Relaxed structures: RuNiSi2

In RuNiSi2, one Si atom in 16 (next to 3 Ni, 4 Ru and 6 Si) was replaced by Zn or As. All runs used one cell of 32 atoms, in which the atoms and the lattice relaxed.

Zn substituting for Si (next to 3 Ni, 4 Ru and 6 Si) in RuNiSi2 (P21), 1 in 16, relaxed in PBEsol (VASP):
32
Lattice="4.5662 -4.5901 -4.5762 -4.5951 -4.6232 4.5806 -4.5542 4.5945 -4.5645" pbc="T T T"
Ru -1.569 -1.635 -7.437
Si 0.709 -1.578 -6.436
Ni -0.649 -2.96 -5.013
Si -1.5 -0.736 -5.019
Ni 0.647 -0.648 -4.152
Si -3.08 -3.025 -4.117
Si 1.514 -3.001 -4.074
Ni -3.934 -0.653 -4.118
Si -3.05 1.573 -4.139
Ru -1.666 -1.645 -2.86
Ru -1.614 -6.26 -2.846
Ru -6.106 -1.649 -2.831
Si -5.288 -3.897 -2.693
Si -0.709 -3.863 -2.685
Si -5.258 0.704 -2.676
Si 0.671 -6.19 -1.888
Si -3.872 -1.573 -1.84
Zn 0.706 -1.584 -1.822
Ru -2.983 -3.953 -1.724
Ru 1.607 -4.002 -1.735
Ru -2.968 0.675 -1.704
Ni -0.684 -7.588 -0.457
Si -1.545 -5.357 -0.451
Ni -5.229 -2.999 -0.456
Si -6.159 -0.766 -0.466
Si -1.478 -0.747 -0.478
Ni -0.687 -3.054 -0.429
Si -3.063 -3.033 0.454
Ni -3.954 -0.652 0.46
Ni -8.492 -0.635 0.532
Si -5.274 -3.93 1.885
Ru -2.968 -3.865 2.83

As substituting for Si (next to 3 Ni, 4 Ru and 6 Si) in RuNiSi2 (P21), 1 in 16, relaxed in PBEsol (VASP):
32
Lattice="4.5594 -4.6183 -4.5665 -4.562 -4.626 4.5716 -4.5675 4.6234 -4.5756" pbc="T T T"
Ru -1.598 -1.639 -7.399
Si 0.691 -1.579 -6.432
Ni -0.656 -2.978 -5.02
Si -1.513 -0.709 -5.027
Si -3.06 -3.026 -4.114
Si 1.529 -3.038 -4.142
Ni -3.906 -0.694 -4.118
Si -3.053 1.56 -4.098
Ru -1.6 -6.252 -2.848
Ru -6.144 -1.637 -2.844
Ru -1.589 -1.631 -2.847
Si -5.269 -3.894 -2.71
Si -0.719 -3.917 -2.731
Si -5.263 0.727 -2.715
Si -3.863 -1.593 -1.862
Si 0.689 -6.204 -1.85
As 0.69 -1.577 -1.836
Ru 1.577 -3.955 -1.732
Ru -2.979 -3.946 -1.739
Ru -2.982 0.664 -1.743
Ni -0.668 -7.621 -0.463
Si -1.511 -5.347 -0.457
Ni -5.235 -2.987 -0.462
Ni -0.684 -3.033 -0.416
Si -6.019 -0.685 -0.45
Si -1.554 -0.713 -0.421
Ni -3.9 -5.296 0.423
Si -3.055 -3.034 0.448
Ni -8.48 -0.659 0.479
Ni -3.878 -0.691 0.464
Si -5.273 -3.867 1.834
Ru -2.971 -3.938 2.843
